Relaxed structures: MgCd2Se3

Films of MgCd2Se3 were cut with (100) or (110) faces. Each has the bulk's composition, and bare surfaces. Indices refer to the conventional cell of the ordered crystal (C2/m). On the cubic axes of the simpler crystal in which Mg and Cd aren't told apart, (100) is of the type {110} and (110) is of the type {210}. The in-plane lattice was held at the bulk's, and all atoms relaxed.

MgCd2Se3 (C2/m), relaxed in HSE06:
{"group": "C2/m", "cell": {"a": 13.177, "b": 3.974, "c": 11.244, "beta": 115.24}, "sites": [["Cd", "2a", 0, 0, 0], ["Cd", "2c", 0, 0, 0.5], ["Cd", "4i", 0.1638, 0.5, 0.8316], ["Mg", "4i", 0.1691, 0.5, 0.3355], ["Se", "4i", 0.0056, 0, 0.2539], ["Se", "4i", 0.1681, 0.5, 0.0881], ["Se", "4i", 0.1712, 0.5, 0.5818]]}

The (100) surface of MgCd2Se3 (C2/m), 11.8 Å film, relaxed in HSE06:
24
Lattice="11.244 0 0 0 3.972 0 0 0 22.9362" pbc="T T F"
Se 2.483 0 6.084
Se 8.688 0 6.297
Cd 0.047 0 6.843
Mg 6.284 0 6.95
Cd 2.851 1.986 7.811
Se 5.588 1.986 8.241
Cd 8.603 1.986 8.257
Se 0.02 1.986 8.8
Se 2.927 0 10.228
Se 8.326 0 10.439
Mg 0.073 0 10.659
Cd 5.602 0 10.871
Cd 2.815 1.986 12.065
Mg 8.343 1.986 12.278
Se 0.091 1.986 12.497
Se 5.49 1.986 12.708
Se 8.397 0 14.137
Se 2.829 0 14.695
Cd 11.058 0 14.679
Cd 5.566 0 15.125
Mg 2.133 1.986 15.986
Cd 8.37 1.986 16.093
Se 10.973 1.986 16.639
Se 5.934 1.986 16.852

The (100) surface of MgCd2Se3 (C2/m), 11.8 Å film, relaxed in PBEsol:
24
Lattice="11.1553 0 0 0 3.9456 0 0 0 22.9362" pbc="T T F"
Se 2.541 0 6.223
Se 8.632 0 6.308
Cd 0.078 0 6.9
Mg 6.214 0 6.998
Cd 2.822 1.973 7.975
Cd 8.51 1.973 8.246
Se 5.576 1.973 8.363
Se 0.003 1.973 8.819
Se 2.899 0 10.247
Se 8.277 0 10.423
Mg 0.041 0 10.688
Cd 5.57 0 10.824
Cd 2.78 1.973 12.112
Mg 8.309 1.973 12.249
Se 0.074 1.973 12.513
Se 5.451 1.973 12.689
Se 8.348 0 14.118
Se 2.775 0 14.573
Cd 10.996 0 14.69
Cd 5.528 0 14.961
Mg 2.136 1.973 15.938
Cd 8.273 1.973 16.036
Se 10.874 1.973 16.629
Se 5.81 1.973 16.713

The (100) surface of MgCd2Se3 (C2/m), 11.8 Å film, relaxed in r2SCAN:
24
Lattice="11.2498 0 0 0 3.9753 0 0 0 22.9362" pbc="T T F"
Se 2.523 0 6.157
Se 8.674 0 6.309
Cd 0.049 0 6.829
Mg 6.256 0 6.94
Cd 2.824 1.988 7.916
Se 5.602 1.988 8.268
Cd 8.577 1.988 8.272
Se 0.003 1.988 8.777
Se 2.905 0 10.267
Se 8.35 0 10.454
Mg 0.053 0 10.642
Cd 5.607 0 10.808
Cd 2.815 1.988 12.128
Mg 8.368 1.988 12.294
Se 0.072 1.988 12.482
Se 5.517 1.988 12.669
Se 8.419 0 14.159
Se 2.819 0 14.668
Cd 11.094 0 14.664
Cd 5.597 0 15.021
Mg 2.165 1.988 15.997
Cd 8.373 1.988 16.108
Se 10.997 1.988 16.627
Se 5.898 1.988 16.779

The (110) surface of MgCd2Se3 (C2/m), 11.2 Å film, relaxed in HSE06:
36
Lattice="6.8835 -0.001 0 -2.2946 10.2659 0 0 0 22.9959" pbc="T T F"
Se 3.235 4.716 6.267
Se -1.237 9.778 6.448
Cd 2.112 2.146 6.669
Mg 4.391 7.215 6.774
Se 2.316 8.214 7.728
Cd 5.861 0.436 7.835
Se -0.095 3.104 7.765
Cd 1.274 5.606 7.844
Mg 4.399 4.172 8.594
Se 3.586 1.602 8.816
Se -1.137 6.504 8.805
Cd -0.062 9.255 8.824
Cd 1.027 2.634 10.186
Mg 3.32 7.718 10.204
Se 2.483 5.122 10.313
Se 4.503 10.215 10.445
Se 1.016 8.652 11.256
Cd 4.584 1.026 11.498
Cd -0.005 6.159 11.498
Se 5.857 3.665 11.739
Se 2.37 2.103 12.55
Se 4.39 7.196 12.683
Mg 3.553 4.599 12.792
Cd -1.037 9.685 12.809
Se 5.582 0.45 14.18
Cd 0.051 3.063 14.172
Se 1.126 5.814 14.191
Mg 2.474 8.145 14.402
Cd 3.307 1.616 15.161
Cd -1.285 6.713 15.151
Se 0.085 9.215 15.231
Se 4.557 4.104 15.268
Mg 2.482 5.103 16.222
Cd -2.122 10.173 16.327
Se 1.226 2.54 16.548
Se 3.638 7.602 16.729

The (110) surface of MgCd2Se3 (C2/m), 11.2 Å film, relaxed in PBEsol:
36
Lattice="6.8244 -0.0004 0 -2.274 10.1854 0 0 0 22.9959" pbc="T T F"
Se 3.283 4.634 6.387
Se -1.203 9.714 6.523
Cd 2.132 2.12 6.739
Mg 4.37 7.143 6.815
Se 2.26 8.146 7.724
Se -0.086 3.112 7.757
Cd 5.815 0.435 7.868
Cd 1.286 5.55 7.884
Mg 4.41 4.125 8.774
Se 3.576 1.548 8.888
Se -1.115 6.504 8.884
Cd -0.05 9.191 8.919
Cd 1.013 2.603 10.172
Mg 3.336 7.649 10.166
Se 2.411 5.076 10.361
Se 4.515 10.145 10.441
Se 1.087 8.593 11.349
Cd 4.545 1.018 11.498
Cd -0.005 6.111 11.498
Se 5.728 3.629 11.647
Se 2.3 2.077 12.554
Se 4.404 7.146 12.635
Mg 3.479 4.573 12.83
Cd -1.022 9.619 12.824
Se 5.513 0.489 14.108
Cd 0.041 3.031 14.076
Se 1.105 5.718 14.112
Mg 2.405 8.097 14.222
Cd 3.274 1.602 15.128
Cd -1.296 6.673 15.112
Se 0.077 9.11 15.238
Se 4.555 4.076 15.272
Mg 2.445 5.079 16.181
Cd -2.141 10.103 16.257
Se 1.193 2.508 16.473
Se 3.532 7.588 16.609

The (110) surface of MgCd2Se3 (C2/m), 11.2 Å film, relaxed in r2SCAN:
36
Lattice="6.8858 -0.0003 0 -2.2944 10.2705 0 0 0 22.9959" pbc="T T F"
Se 3.27 4.713 6.315
Se -1.235 9.784 6.458
Cd 2.119 2.143 6.683
Mg 4.39 7.227 6.788
Se -0.101 3.121 7.744
Se 2.299 8.222 7.731
Cd 5.854 0.446 7.834
Cd 1.266 5.609 7.845
Mg 4.427 4.173 8.662
Se -1.145 6.54 8.838
Se 3.575 1.601 8.851
Cd -0.055 9.267 8.864
Cd 1.037 2.624 10.178
Mg 3.336 7.722 10.206
Se 2.449 5.129 10.325
Se 4.533 10.221 10.416
Se 1.065 8.673 11.32
Cd 4.585 1.027 11.498
Cd -0.005 6.162 11.498
Se 5.812 3.651 11.676
Se 2.343 2.103 12.58
Se 4.427 7.195 12.671
Mg 3.541 4.602 12.79
Cd -1.046 9.7 12.818
Se 5.596 0.453 14.145
Cd 0.046 3.057 14.132
Se 1.136 5.784 14.158
Mg 2.449 8.151 14.334
Cd 3.317 1.607 15.162
Cd -1.275 6.716 15.15
Se 4.578 4.103 15.265
Se 0.092 9.204 15.251
Mg 2.486 5.097 16.208
Cd -2.129 10.181 16.313
Se 1.226 2.54 16.538
Se 3.606 7.611 16.68
